Relaxed structures from a DFT study of Si on Ti's site in PbTiO3 (P4mm)

They can include metastable forms and reference structures, such as a clean host or a free molecule. Learned potentials proposed many of the starting structures, and made any amorphous part.

A periodic cell (O36Pb12SiTi11), relaxed in r2SCAN:
60
Lattice="7.6846 -3.8423 4.4826 3.8423 7.6846 -4.4826 -3.8423 7.6846 4.4826" pbc="T T T"
Pb 3.89 7.727 -4.37
O 3.866 5.793 -2.808
Ti 5.775 5.801 -2.335
O 1.933 1.918 -0.688
O 1.931 5.716 -0.603
O 5.778 5.804 -0.584
O 1.976 9.61 -0.598
Pb 0.04 3.797 0.103
Pb 3.795 3.808 0.107
Pb 7.682 3.855 0.128
Pb 0.027 7.66 0.093
Pb 3.871 7.711 0.087
Pb 7.645 7.709 0.087
Pb 3.868 11.495 0.086
Pb 0.029 11.552 0.1
O 0.018 9.603 1.631
O 5.732 0.018 1.675
O 1.923 0.159 1.739
O 0.16 1.921 1.729
O 3.68 1.922 1.739
O 7.664 1.931 1.703
O 1.922 3.685 1.735
O 5.733 3.832 1.681
O 9.633 3.857 1.684
O 0.017 5.728 1.657
O 3.83 5.725 1.689
O 7.7 5.748 1.719
O 1.916 7.665 1.709
O 5.746 7.681 1.697
O 3.837 9.601 1.702
O 1.919 11.549 1.718
Ti 5.708 1.923 2.135
Ti 9.607 1.919 2.119
Ti 1.928 5.723 2.136
Ti 9.65 5.771 2.132
Si 1.918 1.92 2.181
Ti 5.765 5.758 2.154
Ti 1.913 9.606 2.153
Ti 5.759 9.609 2.167
O 1.917 1.922 3.83
O 5.805 -1.918 3.902
O 5.722 1.914 3.881
O 1.918 5.724 3.885
O -1.905 5.804 3.886
O 5.762 5.761 3.906
O 1.88 9.606 3.914
O 5.756 9.613 3.919
Pb 3.783 3.787 4.538
Pb -0.05 7.72 4.589
Pb 3.818 7.696 4.576
O 5.776 3.823 6.125
O 3.826 5.776 6.135
O 5.774 7.7 6.119
O 5.791 -0.012 6.171
O 3.837 1.904 6.177
O 1.907 3.844 6.176
O -0.008 5.796 6.178
Ti 5.762 5.753 6.527
Ti 5.773 1.92 6.607
Ti 1.922 5.771 6.624

A periodic cell (O36Pb12SiTi11, charge +2), relaxed in r2SCAN:
60
Lattice="7.6846 -3.8423 4.4826 3.8423 7.6846 -4.4826 -3.8423 7.6846 4.4826" pbc="T T T"
Pb 3.849 7.696 -4.357
O 3.878 5.855 -2.774
Ti 5.834 5.894 -2.445
Ti 2.014 9.586 -2.276
O 1.951 1.976 -0.703
O 6.122 6.13 -0.69
O 1.906 5.682 -0.567
O 1.939 9.583 -0.533
Pb 0.048 3.781 0.112
Pb 3.779 3.783 0.068
Pb 0.061 7.682 0.129
Pb 3.924 7.677 0.082
Pb 3.85 11.525 0.088
Pb 0.023 11.573 0.121
Pb 7.655 3.862 0.15
Pb 7.66 7.667 0.291
O 5.712 0.017 1.502
O 1.942 0.17 1.544
O 3.726 1.891 1.575
O 0.018 9.597 1.635
O 9.584 3.88 1.701
O 0.001 5.672 1.681
O 3.863 5.741 1.673
O 7.69 5.804 1.692
O 1.897 7.646 1.719
O 5.791 7.676 1.669
O 3.858 9.571 1.676
O 1.962 11.593 1.721
O 0.165 1.898 1.834
O 7.638 1.897 1.761
O 1.97 3.613 1.754
O 5.747 3.817 1.771
Ti 5.658 1.849 2.089
Si 1.998 1.857 2.121
Ti 1.953 5.715 2.12
Ti 1.922 9.633 2.122
Ti 9.572 1.911 2.155
Ti 5.747 5.717 2.212
Ti 5.732 9.635 2.181
O 5.436 -1.594 3.808
O 5.413 1.559 3.839
O 2.198 1.652 3.768
O 1.961 5.692 3.862
O -1.955 5.811 3.903
O 1.899 9.639 3.88
O 5.752 9.628 3.933
O 5.745 5.771 3.962
Pb -0.03 7.75 4.383
Pb 3.78 3.777 4.534
Pb 3.84 7.716 4.537
O -0.007 5.81 5.956
O 3.83 1.849 6.133
O 5.751 3.801 6.138
O 5.788 7.72 6.128
O 5.734 -0.036 6.166
O 1.904 3.849 6.193
O 3.794 5.805 6.193
Ti 1.865 5.84 6.532
Ti 5.726 5.779 6.512
Ti 5.786 1.931 6.626

A periodic cell (O36Pb12SiTi11, charge +2), relaxed in r2SCAN:
60
Lattice="7.6846 -3.8423 4.4826 3.8423 7.6846 -4.4826 -3.8423 7.6846 4.4826" pbc="T T T"
Pb 3.904 7.711 -4.144
O 3.898 5.839 -2.792
Ti 5.826 5.737 -2.256
Ti 1.963 9.641 -2.283
O 1.58 1.55 -0.708
O 1.95 5.729 -0.521
O 5.778 5.772 -0.508
O 1.979 9.603 -0.533
Pb 0.047 3.796 0.136
Pb 7.743 3.829 0.144
Pb 0.067 7.674 0.086
Pb 3.905 7.708 0.145
Pb 7.672 7.702 0.094
Pb 3.887 11.443 0.097
Pb 0.018 11.54 0.148
Pb 3.848 3.833 0.191
O 5.826 -0.023 1.713
O 1.895 0.161 1.732
O 0.156 1.894 1.733
O 7.737 1.953 1.716
O 5.754 3.817 1.716
O 9.723 3.858 1.684
O 0.004 5.748 1.745
O 3.86 5.709 1.737
O 7.757 5.711 1.719
O 5.822 7.705 1.747
O 3.706 1.872 1.785
O 1.927 3.641 1.751
O 1.956 7.672 1.76
O 0.006 9.569 1.754
O 3.887 9.639 1.768
O 1.913 11.553 1.77
Ti 5.753 1.894 2.149
Ti 5.849 9.662 2.113
Si 1.94 1.922 2.208
Ti 9.62 1.883 2.207
Ti 1.921 5.76 2.16
Ti 5.808 5.761 2.171
Ti 1.919 9.596 2.212
O 6.162 -2.232 3.838
O -2.209 6.126 3.849
O 1.9 1.905 3.853
O 5.783 1.877 3.89
O 1.928 5.768 3.909
O 5.849 5.778 3.921
O 6.131 9.92 3.861
O 1.914 9.579 3.971
Pb 3.82 3.788 4.377
Pb -0.032 7.692 4.62
Pb 3.826 7.695 4.57
O 3.868 1.921 6.014
O 1.949 3.845 6.025
O 5.77 3.819 5.99
O 3.861 5.755 5.971
O 5.8 -0.002 6.233
O 5.807 7.686 6.219
O 0.022 5.802 6.258
Ti 5.728 5.678 6.512
Ti 5.74 1.984 6.573
Ti 2.017 5.706 6.562

A periodic cell (O36Pb12SiTi11, charge +2), relaxed in r2SCAN:
60
Lattice="7.6846 -3.8423 4.4826 3.8423 7.6846 -4.4826 -3.8423 7.6846 4.4826" pbc="T T T"
O 3.882 5.723 -2.996
Ti 5.726 5.77 -2.35
O 1.947 1.888 -0.71
O 2.324 6.12 -0.711
O 5.426 9.165 -0.666
O 2.286 9.284 -0.711
O 5.483 5.995 -0.603
Pb 0.086 3.781 0.116
Pb 7.648 3.808 0.135
Pb 0.079 7.644 0.068
Pb 7.669 7.653 0.101
Pb 0.025 11.51 0.061
Pb 3.851 11.47 0.095
Pb 3.7 3.753 0.224
Pb 3.85 7.654 0.309
O 9.68 3.839 1.456
O 1.857 -0.025 1.608
O 0.243 1.876 1.551
O 0.03 5.826 1.65
O 1.982 7.687 1.641
O 0.041 9.555 1.618
O 5.704 0.031 1.723
O 5.647 3.81 1.723
O 3.825 5.807 1.708
O 5.72 7.636 1.687
O 3.845 9.532 1.68
O 1.935 11.5 1.723
O 3.473 1.864 1.832
O 7.681 1.979 1.78
O 7.719 5.695 1.766
O 1.872 3.866 1.85
Ti 9.726 1.968 2.019
Ti 9.722 5.684 2.029
Si 1.824 1.594 2.178
Ti 5.78 1.896 2.193
Ti 1.89 5.702 2.248
Ti 5.774 5.714 2.194
Ti 1.89 9.611 2.2
Ti 5.778 9.592 2.184
O -1.858 5.733 3.833
O 5.857 -1.887 3.915
O 5.735 1.879 3.936
O 5.725 5.74 3.945
O 5.742 9.555 3.938
O 1.871 5.795 4.01
O 1.853 9.584 3.96
Pb 3.839 3.823 4.59
Pb -0.023 7.676 4.572
Pb 3.817 7.672 4.603
O 5.71 3.815 6.111
O 3.817 5.765 6.131
O 5.886 -0.08 6.178
O 3.827 1.828 6.17
O 1.903 3.8 6.215
O 5.797 7.714 6.156
O -0.035 5.761 6.279
Ti 5.773 5.751 6.511
Ti 5.803 1.889 6.56
Ti 1.901 5.767 6.635
Pb 3.928 3.837 8.839

A periodic cell (O69Pb23SiTi22), relaxed in r2SCAN:
115
Lattice="-11.5269 3.8423 0 0 -11.5269 4.4826 -3.8423 7.6846 8.9651" pbc="T T T"
Pb -11.482 3.889 0.104
O -3.836 -1.897 1.683
O -9.61 0.033 1.707
O -5.775 0.016 1.678
O -1.889 0.023 1.675
O -3.82 1.938 1.703
O -11.509 1.962 1.674
O -7.704 1.959 1.678
O -9.608 4.001 1.735
Ti -9.607 -1.912 2.123
Ti -5.766 -1.914 2.127
Ti -1.912 -1.91 2.131
Ti -5.763 1.931 2.13
Ti -1.875 1.923 2.132
Ti -9.605 1.969 2.134
O -9.606 -5.769 3.797
O -9.604 5.766 3.824
O -5.805 -5.773 3.887
O -1.927 -5.768 3.891
O -9.61 -1.965 3.885
O -5.766 -1.921 3.883
O -1.921 -1.925 3.884
O -9.607 1.94 3.882
O -5.769 1.92 3.881
O -1.896 1.923 3.88
Pb -3.844 -7.69 4.588
Pb -7.735 -7.647 4.586
Pb -11.487 -3.894 4.581
Pb -7.734 -3.892 4.582
Pb -3.854 -3.86 4.583
Pb -11.522 -0.015 4.585
Pb -7.695 -0.013 4.582
Pb -3.843 -0.006 4.581
Pb -3.847 3.844 4.583
Pb -11.489 3.876 4.563
Pb -7.725 3.881 4.562
O -5.794 -7.674 6.146
O -1.89 -7.708 6.144
O -5.793 -3.872 6.145
O -1.911 -3.86 6.147
O -11.514 -1.962 6.147
O -7.706 -1.962 6.141
O -3.849 -1.946 6.147
O -5.779 -0.01 6.149
O -3.85 1.915 6.15
O -11.369 -5.763 6.219
O -7.842 -5.769 6.216
O -3.868 -5.785 6.172
O -9.604 -4.007 6.209
O -9.607 -0.041 6.175
O -11.523 1.904 6.155
O -7.693 1.909 6.15
O -13.455 3.84 6.16
O -9.608 3.839 6.172
O -5.764 3.847 6.161
O -11.527 5.762 6.168
O -7.69 5.766 6.168
O -13.454 7.685 6.161
Ti -5.817 -5.774 6.604
Ti -1.924 -5.779 6.598
Ti -9.609 -1.98 6.602
Ti -5.775 -1.934 6.592
Ti -1.915 -1.925 6.6
Ti -9.605 1.904 6.613
Ti -5.776 1.927 6.603
Ti -13.453 5.766 6.612
Ti -9.606 5.764 6.629
Ti -5.761 5.771 6.62
Si -9.606 -5.766 6.664
O -13.447 -1.937 8.348
O -5.773 -1.925 8.345
O -5.795 -5.77 8.353
O -9.602 -1.957 8.352
O -13.446 1.918 8.358
O -9.598 1.917 8.367
O -5.77 1.928 8.362
O -13.453 5.781 8.37
O -9.604 5.773 8.386
O -5.764 5.77 8.376
O -13.448 9.644 8.364
Pb -11.489 -3.881 9.039
Pb -7.73 -3.881 9.037
Pb -3.857 -3.848 9.037
Pb -11.519 -0.013 9.041
Pb -3.853 0.014 9.041
Pb -11.521 3.855 9.047
Pb -7.682 -0.004 9.064
Pb -7.677 3.847 9.071
Pb -3.838 3.862 9.069
Pb -11.537 7.71 9.072
Pb -7.673 7.702 9.077
O -3.842 -5.763 10.628
O -5.757 -3.845 10.638
O -11.522 -1.917 10.638
O -3.853 -1.921 10.592
O -13.447 -0.009 10.591
O -9.603 0 10.635
O -5.763 0.002 10.633
O -11.519 1.923 10.598
O -3.842 1.931 10.637
O -9.604 3.847 10.641
O -13.449 3.858 10.602
O -5.749 3.853 10.647
O -11.531 5.777 10.636
O -9.606 -3.845 10.651
O -7.685 -1.914 10.655
O -7.686 1.928 10.652
Ti -13.45 1.923 11.012
Ti -13.441 -1.918 11.08
Ti -9.604 -1.919 11.105
Ti -5.763 -1.928 11.087
Ti -9.614 1.92 11.087
Ti -5.762 1.922 11.1
O -9.6 -1.923 12.863
O -5.73 -1.928 12.852

A periodic cell (O69Pb23SiTi22, charge +2), relaxed in r2SCAN:
115
Lattice="-11.5269 3.8423 0 0 -11.5269 4.4826 -3.8423 7.6846 8.9651" pbc="T T T"
Pb -11.482 3.882 0.276
O -3.811 -1.861 1.683
O -9.621 0.047 1.719
O -5.796 0.014 1.663
O -1.821 0.03 1.652
O -3.796 1.902 1.691
O -11.491 2.021 1.654
O -7.716 1.989 1.654
O -9.643 4.011 1.688
Ti -9.617 -1.942 2.136
Ti -5.764 -1.917 2.124
Ti -5.762 1.926 2.101
Ti -1.924 -1.929 2.159
Ti -9.573 1.926 2.167
Ti -1.895 1.95 2.155
O -9.944 -6.112 3.731
O -9.6 5.765 3.803
O -5.752 -5.801 3.896
O -1.921 -5.752 3.89
O -9.602 -1.962 3.894
O -5.779 -1.929 3.878
O -1.91 -1.925 3.907
O -9.582 1.949 3.914
O -5.776 1.938 3.852
O -1.89 1.954 3.903
Pb -7.748 -7.665 4.542
Pb -11.479 -3.901 4.542
Pb -3.87 -7.652 4.583
Pb -7.701 -3.863 4.586
Pb -3.836 -3.849 4.591
Pb -11.514 -0.004 4.597
Pb -7.671 0.011 4.582
Pb -3.839 0.008 4.609
Pb -3.848 3.822 4.562
Pb -11.474 3.9 4.586
Pb -7.707 3.901 4.593
O -5.766 -7.687 6.104
O -1.868 -7.725 6.104
O -5.802 -3.875 6.124
O -11.498 -1.969 6.125
O -7.703 -1.988 6.097
O -11.376 -5.792 6.184
O -7.847 -5.802 6.177
O -3.854 -5.797 6.16
O -9.607 -4.044 6.155
O -1.897 -3.854 6.166
O -3.844 -1.943 6.175
O -9.586 -0.029 6.199
O -5.785 -0.001 6.152
O -11.5 1.917 6.172
O -7.677 1.938 6.165
O -3.847 1.913 6.17
O -13.444 3.854 6.168
O -9.597 3.865 6.195
O -5.733 3.88 6.217
O -11.52 5.783 6.18
O -7.664 5.801 6.237
O -13.478 7.72 6.226
Si -9.59 -5.756 6.644
Ti -5.824 -5.787 6.569
Ti -1.9 -5.779 6.571
Ti -9.604 -1.954 6.579
Ti -5.774 -1.916 6.581
Ti -1.89 -1.899 6.605
Ti -9.587 1.926 6.626
Ti -5.77 1.951 6.626
Ti -13.444 5.789 6.63
Ti -5.7 5.831 6.557
Ti -9.594 5.782 6.665
O -5.825 -5.8 8.319
O -13.408 -1.971 8.321
O -9.593 -1.977 8.334
O -5.816 -1.907 8.332
O -5.441 6.08 8.311
O -13.745 9.971 8.298
O -5.774 1.929 8.387
O -13.401 1.951 8.363
O -9.565 1.953 8.388
O -13.433 5.771 8.391
O -9.638 5.806 8.423
Pb -3.856 -3.859 8.852
Pb -7.754 -3.884 9.005
Pb -11.47 -0.031 9.017
Pb -3.85 0.041 9.008
Pb -11.493 -3.861 9.068
Pb -7.655 -0.033 9.09
Pb -11.539 3.824 9.071
Pb -7.709 3.796 9.091
Pb -3.833 3.867 9.06
Pb -11.504 7.647 9.079
Pb -7.646 7.699 9.051
O -3.851 -1.948 10.417
O -13.464 -0.012 10.407
O -3.839 -5.731 10.459
O -5.737 -3.846 10.461
O -9.572 -0.008 10.646
O -7.667 1.944 10.64
O -3.834 1.938 10.636
O -9.584 3.844 10.646
O -5.719 3.881 10.64
O -11.536 5.775 10.638
O -9.614 -3.837 10.656
O -11.544 -1.886 10.703
O -7.652 -1.944 10.722
O -5.73 -0.025 10.684
O -11.538 1.892 10.677
O -13.47 3.82 10.667
Ti -13.511 1.851 10.945
Ti -5.705 -1.998 11.014
Ti -13.49 -1.859 11.014
Ti -9.592 -1.928 11.13
Ti -9.613 1.902 11.098
Ti -5.747 1.905 11.102
O -5.404 -2.248 12.78
O -9.593 -1.934 12.885

A periodic cell (O36Pb12SiTi11, charge +2), relaxed in r2SCAN:
60
Lattice="7.6846 -3.8423 4.4826 3.8423 7.6846 -4.4826 -3.8423 7.6846 4.4826" pbc="T T T"
Pb 3.896 7.762 -4.302
O 3.863 5.805 -2.78
Ti 5.782 5.802 -2.339
O 1.916 1.908 -0.668
O 1.914 5.768 -0.593
O 5.816 5.825 -0.592
O 1.952 9.62 -0.543
Pb 3.824 3.826 -0.092
Pb 0.012 3.788 0.131
Pb 7.716 3.87 0.093
Pb 0.001 7.653 0.096
Pb 3.832 7.687 0.069
Pb 7.628 7.729 0.104
Pb 3.897 11.504 0.082
Pb 0.049 11.596 0.143
O 5.719 3.845 1.519
O 3.842 5.732 1.494
O 3.725 1.971 1.557
O 1.962 3.718 1.552
O -0.013 9.566 1.636
O 5.738 0.029 1.729
O 7.635 1.971 1.748
O 9.644 3.887 1.727
O 0.011 5.741 1.714
O 1.968 7.639 1.71
O 3.858 9.633 1.691
O 1.895 11.556 1.733
O 1.979 0.238 1.781
O 0.207 1.995 1.794
O 7.672 5.735 1.807
O 5.742 7.675 1.759
Ti 1.993 5.66 2.039
Ti 9.566 1.948 2.127
Si 1.997 2.012 2.107
Ti 5.649 1.998 2.065
Ti 5.715 5.7 2.09
Ti 1.923 9.585 2.123
Ti 9.605 5.779 2.19
Ti 5.737 9.58 2.213
O 2.226 2.228 3.758
O 5.41 2.233 3.819
O 2.233 5.434 3.792
O 5.418 5.426 3.836
O 5.791 -1.916 3.938
O -1.939 5.794 3.938
O 1.9 9.568 3.88
O 5.736 9.633 3.964
Pb -0.054 7.739 4.59
Pb 3.796 7.702 4.587
Pb 3.785 3.802 4.75
O 1.947 3.842 6.148
O 5.695 3.813 6.115
O 3.808 5.723 6.113
O 5.74 7.691 6.142
O 5.747 0.011 6.187
O 3.822 1.945 6.159
O 0.012 5.772 6.16
Ti 5.764 5.776 6.554
Ti 5.789 1.901 6.664
Ti 1.894 5.803 6.665

A periodic cell (O69Pb23SiTi22, charge +2), relaxed in r2SCAN:
115
Lattice="-11.5269 3.8423 0 0 -11.5269 4.4826 -3.8423 7.6846 8.9651" pbc="T T T"
Pb -11.448 3.927 0.179
O -3.808 -1.88 1.718
O -9.613 0.041 1.746
O -5.769 0.03 1.702
O -1.862 0.05 1.727
O -11.484 1.994 1.713
O -7.698 1.961 1.718
O -3.811 1.948 1.755
O -9.554 4.063 1.823
Ti -9.602 -1.904 2.141
Ti -5.739 -1.899 2.145
Ti -1.89 -1.895 2.165
Ti -5.756 1.946 2.171
Ti -1.874 1.939 2.198
Ti -9.592 1.978 2.192
O -9.622 -5.801 3.775
O -5.764 -5.81 3.883
O -1.914 -5.782 3.899
O -9.638 -1.958 3.9
O -5.72 -1.882 3.899
O -1.876 -1.883 3.926
O -9.608 1.947 3.942
O -5.756 1.915 3.925
O -1.92 1.948 3.951
Pb -7.717 -3.891 4.407
Pb -7.726 -7.663 4.586
Pb -3.847 -7.664 4.646
Pb -11.505 -3.885 4.59
Pb -3.799 -3.869 4.574
Pb -11.495 -0.044 4.638
Pb -7.681 0.016 4.573
Pb -3.855 -0.025 4.625
Pb -11.538 3.81 4.633
Pb -3.817 3.806 4.624
Pb -7.707 3.886 4.578
O -5.794 -3.865 5.975
O -7.691 -1.979 5.98
O -7.806 -5.727 6.068
O -9.55 -3.989 6.059
O -1.894 -7.7 6.183
O -5.801 -7.645 6.226
O -3.872 -5.751 6.232
O -1.878 -3.863 6.184
O -11.479 -1.991 6.223
O -3.855 -1.969 6.237
O -9.574 -0.06 6.238
O -5.789 -0.037 6.227
O -11.506 1.923 6.178
O -7.68 1.92 6.178
O -3.848 1.92 6.171
O -13.434 3.836 6.199
O -9.584 3.861 6.202
O -5.777 3.864 6.178
O -11.507 5.797 6.199
O -7.688 5.803 6.164
O -13.474 7.69 6.181
O -11.312 -5.706 6.324
Ti -5.869 -5.711 6.545
Ti -9.54 -2.047 6.543
Ti -5.818 -1.995 6.533
Ti -1.914 -5.784 6.643
Si -9.526 -5.69 6.618
Ti -1.913 -1.938 6.64
Ti -9.581 1.892 6.639
Ti -5.777 1.913 6.63
Ti -13.449 5.773 6.637
Ti -9.618 5.742 6.69
Ti -5.735 5.749 6.669
O -9.308 -5.475 8.263
O -6.081 -5.47 8.303
O -9.3 -2.264 8.302
O -6.084 -2.257 8.286
O -13.435 -1.945 8.393
O -13.4 1.885 8.399
O -9.583 1.917 8.393
O -5.759 1.934 8.385
O -13.474 5.769 8.395
O -9.595 5.776 8.442
O -5.741 5.775 8.421
O -13.445 9.666 8.366
Pb -11.469 -3.871 9.045
Pb -3.872 -3.871 9.014
Pb -7.667 -0.019 9.041
Pb -11.531 0.004 9.056
Pb -3.818 0.052 9.066
Pb -11.496 3.858 9.078
Pb -7.655 3.851 9.102
Pb -3.823 3.886 9.099
Pb -11.528 7.721 9.119
Pb -7.651 7.723 9.118
Pb -7.711 -3.882 9.222
O -3.856 -5.731 10.643
O -9.548 -3.853 10.632
O -5.824 -3.858 10.61
O -7.677 -1.984 10.623
O -3.869 -1.97 10.569
O -13.419 -0.023 10.568
O -9.562 -0.03 10.623
O -5.771 -0.028 10.627
O -11.501 1.899 10.605
O -7.664 1.922 10.65
O -3.839 1.904 10.627
O -13.455 3.846 10.605
O -11.492 -1.952 10.655
O -9.587 3.846 10.681
O -5.726 3.862 10.693
O -11.527 5.774 10.68
Ti -13.45 1.903 10.995
Ti -13.436 -1.916 11.087
Ti -9.607 -1.904 11.14
Ti -5.741 -1.917 11.113
Ti -9.581 1.91 11.087
Ti -5.756 1.922 11.108
O -9.584 -1.911 12.894
O -5.711 -1.927 12.871

A periodic cell (O69Pb23SiTi22, charge +2), relaxed in r2SCAN:
115
Lattice="-11.5269 3.8423 0 0 -11.5269 4.4826 -3.8423 7.6846 8.9651" pbc="T T T"
O -1.83 0.025 1.5
O -11.513 1.937 1.511
O -9.664 3.861 1.578
O -9.626 0.033 1.749
O -5.767 0.027 1.716
O -7.714 1.957 1.747
O -1.901 -3.8 1.781
O -3.796 -1.846 1.785
O -3.776 1.924 1.77
Ti -1.836 -1.845 2.077
Ti -1.805 1.867 2.052
Ti -9.656 1.957 2.099
Ti -9.6 -1.907 2.152
Ti -5.75 -1.904 2.194
Ti -5.755 1.922 2.169
O -9.592 -5.758 3.795
O -1.57 -1.562 3.83
O -1.586 1.618 3.802
O -9.908 5.379 3.789
O -9.595 -1.923 3.912
O -5.751 1.929 3.917
O -9.893 2.192 3.852
O -5.788 -5.751 3.96
O -1.948 -5.763 3.971
O -5.788 -1.882 3.95
Pb -7.723 3.845 4.548
Pb -7.693 -7.694 4.56
Pb -3.807 -7.72 4.622
Pb -3.908 -3.892 4.631
Pb -11.43 -3.839 4.61
Pb -11.511 0.013 4.605
Pb -7.681 -0.047 4.612
Pb -3.826 0 4.577
Pb -3.858 3.863 4.598
Pb -7.824 -3.913 4.682
Pb -11.514 3.847 4.769
O -11.298 -5.788 6.059
O -13.4 3.845 6.149
O -9.66 3.845 6.145
O -5.736 3.835 6.132
O -11.515 5.706 6.142
O -7.702 5.719 6.145
O -13.407 7.652 6.13
O -5.804 -7.672 6.167
O -1.834 -7.722 6.225
O -3.868 -5.774 6.212
O -5.826 -3.883 6.181
O -1.929 -3.817 6.179
O -11.53 -1.857 6.204
O -7.7 -1.888 6.176
O -3.842 -1.906 6.168
O -9.622 0.038 6.169
O -5.781 0.007 6.161
O -3.817 1.9 6.164
O -11.535 1.979 6.17
O -7.701 1.96 6.163
O -8.03 -5.802 6.297
O -9.655 -3.815 6.286
Si -9.697 -6.051 6.633
Ti -5.768 -5.79 6.625
Ti -1.889 -5.777 6.628
Ti -5.789 -1.914 6.607
Ti -5.776 1.929 6.602
Ti -5.769 5.747 6.607
Ti -9.616 -1.957 6.675
Ti -1.947 -1.941 6.668
Ti -9.579 1.904 6.659
Ti -13.461 5.785 6.651
Ti -9.575 5.786 6.66
O -13.406 9.603 8.343
O -5.764 -5.802 8.374
O -13.431 -1.93 8.379
O -9.585 -1.906 8.441
O -5.809 -1.938 8.363
O -13.461 1.923 8.42
O -9.568 1.926 8.412
O -5.779 1.949 8.36
O -5.793 5.725 8.362
O -13.447 5.797 8.405
O -9.574 5.783 8.413
Pb -11.484 -3.886 9.017
Pb -7.655 -3.799 9.077
Pb -3.842 -3.845 9.07
Pb -11.486 -0.011 9.072
Pb -7.676 0.028 9.106
Pb -3.868 0.028 9.097
Pb -3.857 3.812 9.06
Pb -11.494 3.874 9.105
Pb -7.657 3.86 9.144
Pb -11.53 7.713 9.118
Pb -7.702 7.693 9.076
O -3.834 -5.787 10.635
O -9.612 -3.874 10.641
O -11.505 -1.926 10.639
O -3.86 -1.927 10.628
O -13.442 -0.014 10.619
O -11.495 1.936 10.635
O -13.449 3.867 10.624
O -5.773 -3.853 10.657
O -7.676 -1.944 10.661
O -9.589 0.01 10.703
O -5.772 0.012 10.688
O -7.675 1.945 10.715
O -3.852 1.93 10.682
O -9.576 3.87 10.711
O -11.516 5.79 10.677
Ti -13.431 1.934 11.015
Ti -13.413 -1.93 11.064
Ti -9.601 -1.913 11.107
Ti -5.754 -1.904 11.13
Ti -9.603 1.936 11.155
Ti -5.761 1.942 11.179
O -9.6 -1.926 12.87
O -5.732 -1.894 12.895
Pb -15.321 0 13.347

A periodic cell (O36Pb12SiTi11, charge +2), relaxed in HSE06:
60
Lattice="7.6846 -3.8423 4.4826 3.8423 7.6846 -4.4826 -3.8423 7.6846 4.4826" pbc="T T T"
Pb 3.909 7.716 -4.095
O 3.902 5.856 -2.814
Ti 5.837 5.717 -2.259
O 1.946 5.738 -0.563
O 5.783 5.768 -0.551
O 1.967 9.604 -0.57
Pb 0.058 7.679 0.128
Pb 7.658 7.718 0.121
Pb 3.903 11.434 0.13
Pb 0.042 3.801 0.182
Pb 3.848 3.832 0.221
Pb 7.746 3.83 0.163
Pb 3.914 7.724 0.175
Pb 0.011 11.535 0.188
O 5.83 -0.023 1.717
O 1.891 0.157 1.71
O 0.155 1.882 1.709
O 7.745 1.963 1.712
O 1.924 3.642 1.738
O 5.752 3.812 1.704
O 9.745 3.866 1.658
O 3.854 5.71 1.729
O 7.75 5.704 1.719
O 5.824 7.704 1.746
O 3.704 1.873 1.766
O 0.001 5.757 1.753
O 1.961 7.678 1.756
O -0.002 9.563 1.765
O 3.892 9.646 1.769
O 1.906 11.548 1.764
Ti 5.77 1.895 2.148
Ti 5.859 9.671 2.131
Si 1.946 1.922 2.195
Ti 9.616 1.877 2.206
Ti 1.921 5.782 2.165
Ti 5.801 5.762 2.169
Ti 9.621 5.811 2.201
Ti 1.918 9.592 2.222
O 6.183 -2.253 3.814
O 1.905 1.898 3.828
O 5.785 1.884 3.848
O -2.233 6.151 3.827
O -2.297 9.194 3.757
O 6.142 9.935 3.83
O 1.937 5.77 3.873
O 5.835 5.77 3.878
O 1.921 9.577 3.939
Pb 3.82 3.787 4.389
Pb 3.831 7.683 4.606
Pb -0.023 7.688 4.661
O 3.871 1.92 6.012
O 1.959 3.847 6.018
O 5.766 3.818 5.99
O 3.864 5.757 5.976
O 5.799 -0.002 6.244
O 5.807 7.683 6.231
O 0.026 5.792 6.266
Ti 5.716 5.66 6.545
Ti 5.729 1.999 6.597
Ti 2.033 5.696 6.587

A periodic cell (O36Pb12SiTi11), relaxed in HSE06:
60
Lattice="7.6846 -3.8423 4.4826 3.8423 7.6846 -4.4826 -3.8423 7.6846 4.4826" pbc="T T T"
Pb 3.893 7.731 -4.335
O 3.866 5.797 -2.811
Ti 5.774 5.792 -2.333
O 1.932 1.918 -0.717
O 1.936 5.72 -0.637
O 5.775 5.8 -0.621
O 1.976 9.61 -0.634
Pb 0.045 3.793 0.137
Pb 3.791 3.806 0.149
Pb 0.03 7.664 0.13
Pb 3.875 7.716 0.13
Pb 7.643 7.713 0.122
Pb 3.871 11.493 0.127
Pb 0.034 11.551 0.138
Pb 7.681 3.85 0.168
O 0.013 9.604 1.631
O 5.731 0.018 1.671
O 1.92 0.157 1.73
O 0.159 1.921 1.724
O 3.685 1.922 1.732
O 7.67 1.932 1.698
O 1.917 3.686 1.726
O 5.732 3.827 1.681
O 9.638 3.859 1.679
O 0.02 5.725 1.655
O 3.828 5.725 1.687
O 7.695 5.748 1.713
O 1.914 7.667 1.704
O 5.75 7.678 1.698
O 3.838 9.602 1.701
O 1.918 11.547 1.711
Ti 5.718 1.919 2.139
Ti 9.608 1.92 2.125
Ti 1.93 5.731 2.139
Ti 9.641 5.771 2.138
Ti 1.912 9.607 2.148
Si 1.921 1.92 2.189
Ti 5.762 5.754 2.158
Ti 5.76 9.609 2.168
O 1.918 1.922 3.815
O 5.725 1.912 3.847
O 1.916 5.726 3.848
O 5.798 -1.917 3.864
O -1.9 5.802 3.85
O 5.759 5.761 3.872
O 1.878 9.606 3.871
O 5.76 9.612 3.881
Pb 3.78 3.786 4.572
Pb -0.054 7.725 4.631
Pb 3.818 7.702 4.618
O 5.778 3.821 6.12
O 3.821 5.777 6.13
O 5.778 7.701 6.114
O 5.795 -0.015 6.167
O 3.839 1.904 6.173
O 1.908 3.843 6.173
O -0.013 5.799 6.175
Ti 5.755 5.753 6.539
Ti 5.775 1.92 6.611
Ti 1.918 5.772 6.625
